Relaxed structures: BaRhSbO6

The amount of S in BaRhSbO6 was varied, by putting it in place of one O atom in cells of 27 and 9 atoms. In each cell the atoms and the lattice relaxed.

S substituting for O in BaRhSbO6 (P312), 5.56% S, spin-polarized, relaxed in r2SCAN:
27
Lattice="2.7143 -4.7585 -5.9987 -5.2398 -0.2203 -5.7361 2.7863 4.4422 -5.7138" pbc="T T T"
O -1.419 -3.241 -13.445
O 3.421 -0.437 -13.383
O -1.369 2.376 -13.289
Ba 0.47 -0.83 -11.785
S -0.788 1.577 -10.272
O 1.69 -2.963 -9.914
O -0.966 -1.985 -9.8
O 2.173 -0.195 -9.823
O -3.281 -0.353 -9.747
O 1.884 2.716 -9.705
Rh 2.744 -1.732 -8.76
Sb 0.1 -3.301 -8.736
Rh -2.581 -1.841 -8.687
Sb -2.614 1.192 -8.677
Sb 2.843 1.307 -8.676
Rh 0.207 2.83 -8.689
O -1.55 -3.123 -7.624
O 1.171 -2.028 -7.609
O -1.992 -0.344 -7.572
O 3.411 -0.295 -7.614
O 1.179 1.522 -7.605
O -1.394 2.38 -7.619
Ba 2.68 -4.677 -5.972
Ba 0.038 -0.13 -5.85
O 1.688 -2.914 -4.079
O -3.198 -0.025 -3.951
O 1.557 2.782 -3.948

S substituting for O in BaRhSbO6 (P312), 5.56% S, spin-polarized, relaxed in PBEsol:
27
Lattice="2.7079 -4.7555 -5.9385 -5.2318 -0.2261 -5.6758 2.7843 4.4353 -5.6511" pbc="T T T"
O -1.446 -3.271 -13.313
O 3.427 -0.453 -13.218
O -1.368 2.393 -13.136
Ba 0.473 -0.836 -11.658
S -0.756 1.561 -10.169
O 1.698 -2.97 -9.831
O -0.972 -1.963 -9.709
O -3.298 -0.377 -9.663
O 2.138 -0.206 -9.72
O 1.886 2.742 -9.591
Rh 2.735 -1.736 -8.674
Sb 0.098 -3.3 -8.642
Rh -2.578 -1.848 -8.602
Sb -2.61 1.186 -8.605
Sb 2.84 1.297 -8.572
Rh 0.212 2.828 -8.585
O -1.577 -3.138 -7.536
O 1.164 -1.997 -7.523
O -1.961 -0.363 -7.504
O 3.444 -0.319 -7.533
O 1.167 1.503 -7.504
O -1.39 2.386 -7.528
Ba 2.69 -4.703 -5.914
Ba 0.02 -0.105 -5.785
O 1.714 -2.935 -4.034
O -3.209 -0.036 -3.917
O 1.555 2.803 -3.925

S substituting for O in BaRhSbO6 (P312), 16.7% S, spin-polarized, relaxed in r2SCAN:
9
Lattice="2.6667 -4.6385 -0.379 2.757 4.6913 0.1783 -0.2191 0.3524 5.9471" pbc="T T T"
S 1.656 -2.721 1.316
O 4.23 -1.36 1.735
O 1.828 0.275 1.889
Rh 2.578 -1.275 2.815
Sb 2.528 1.781 3.06
O 0.988 -1.698 3.911
O 3.091 0.192 4.107
O 0.972 2.059 4.248
Ba -0.028 0.027 5.672

S substituting for O in BaRhSbO6 (P312), 16.7% S, spin-polarized, relaxed in PBEsol:
9
Lattice="2.6534 -4.622 -0.4028 2.7547 4.6808 0.1928 -0.2308 0.3793 5.8858" pbc="T T T"
S 1.674 -2.732 1.295
O 4.2 -1.284 1.7
O 1.791 0.287 1.845
Rh 2.556 -1.251 2.774
Sb 2.51 1.794 3.023
O 0.967 -1.643 3.86
O 3.107 0.194 4.056
O 0.948 2.046 4.218
Ba -0.03 0.041 5.624
